Relaxed structures: TiMn2Fe5

Hydrostatic pressure was applied to TiMn2Fe5. The atoms and the lattice relaxed at each pressure.

TiMn2Fe5 (I4/mmm), spin-polarized, relaxed in PBEsol (VASP) (doubtful):
{"group": "I4/mmm", "cell": {"a": 3.469, "c": 14.541}, "sites": [["Fe", "2b", 0, 0, 0.5], ["Fe", "8g", 0, 0.5, 0.1338], ["Mn", "4e", 0, 0, 0.2474], ["Ti", "2a", 0, 0, 0]]}

TiMn2Fe5 (I4/mmm), spin-polarized, relaxed in LDA (our DFT code) (doubtful):
{"group": "I4/mmm", "cell": {"a": 3.445, "c": 14.036}, "sites": [["Fe", "2b", 0, 0, 0.5], ["Fe", "8g", 0, 0.5, 0.1334], ["Mn", "4e", 0, 0, 0.2458], ["Ti", "2a", 0, 0, 0]]}

TiMn2Fe5 (I4/mmm), at 2.5 GPa, spin-polarized, relaxed in PBEsol (VASP) (doubtful):
{"group": "I4/mmm", "cell": {"a": 3.457, "c": 14.44}, "sites": [["Fe", "2b", 0, 0, 0.5], ["Fe", "8g", 0, 0.5, 0.1336], ["Mn", "4e", 0, 0, 0.2471], ["Ti", "2a", 0, 0, 0]]}

TiMn2Fe5 (I4/mmm), at 2.5 GPa, spin-polarized, relaxed in LDA (our DFT code) (doubtful):
{"group": "I4/mmm", "cell": {"a": 3.436, "c": 13.977}, "sites": [["Fe", "2b", 0, 0, 0.5], ["Fe", "8g", 0, 0.5, 0.1333], ["Mn", "4e", 0, 0, 0.2458], ["Ti", "2a", 0, 0, 0]]}

TiMn2Fe5 (I4/mmm), at 2.5 GPa, spin-polarized, relaxed in r2SCAN (our DFT code) (doubtful):
{"group": "I4/mmm", "cell": {"a": 3.554, "c": 16.262}, "sites": [["Fe", "2b", 0, 0, 0.5], ["Fe", "8g", 0, 0.5, 0.1256], ["Mn", "4e", 0, 0, 0.2516], ["Ti", "2a", 0, 0, 0]]}

TiMn2Fe5 (I4/mmm), at 5 GPa, spin-polarized, relaxed in PBEsol (VASP) (doubtful):
{"group": "I4/mmm", "cell": {"a": 3.448, "c": 14.348}, "sites": [["Fe", "2b", 0, 0, 0.5], ["Fe", "8g", 0, 0.5, 0.1334], ["Mn", "4e", 0, 0, 0.2469], ["Ti", "2a", 0, 0, 0]]}

TiMn2Fe5 (I4/mmm), at 5 GPa, spin-polarized, relaxed in LDA (our DFT code) (doubtful):
{"group": "I4/mmm", "cell": {"a": 3.427, "c": 13.921}, "sites": [["Fe", "2b", 0, 0, 0.5], ["Fe", "8g", 0, 0.5, 0.1331], ["Mn", "4e", 0, 0, 0.2458], ["Ti", "2a", 0, 0, 0]]}

TiMn2Fe5 (I4/mmm), at 5 GPa, spin-polarized, relaxed in r2SCAN (our DFT code) (doubtful):
{"group": "I4/mmm", "cell": {"a": 3.534, "c": 16.154}, "sites": [["Fe", "2b", 0, 0, 0.5], ["Fe", "8g", 0, 0.5, 0.1258], ["Mn", "4e", 0, 0, 0.2516], ["Ti", "2a", 0, 0, 0]]}

TiMn2Fe5 (I4/mmm), at 10 GPa, spin-polarized, relaxed in PBEsol (VASP) (doubtful):
{"group": "I4/mmm", "cell": {"a": 3.431, "c": 14.177}, "sites": [["Fe", "2b", 0, 0, 0.5], ["Fe", "8g", 0, 0.5, 0.133], ["Mn", "4e", 0, 0, 0.2466], ["Ti", "2a", 0, 0, 0]]}

TiMn2Fe5 (I4/mmm), at 10 GPa, spin-polarized, relaxed in LDA (our DFT code) (doubtful):
{"group": "I4/mmm", "cell": {"a": 3.411, "c": 13.825}, "sites": [["Fe", "2b", 0, 0, 0.5], ["Fe", "8g", 0, 0.5, 0.1329], ["Mn", "4e", 0, 0, 0.2458], ["Ti", "2a", 0, 0, 0]]}

TiMn2Fe5 (I4/mmm), at 10 GPa, spin-polarized, relaxed in r2SCAN (our DFT code) (doubtful):
{"group": "I4/mmm", "cell": {"a": 3.476, "c": 15.31}, "sites": [["Fe", "2b", 0, 0, 0.5], ["Fe", "8g", 0, 0.5, 0.1303], ["Mn", "4e", 0, 0, 0.2518], ["Ti", "2a", 0, 0, 0]]}
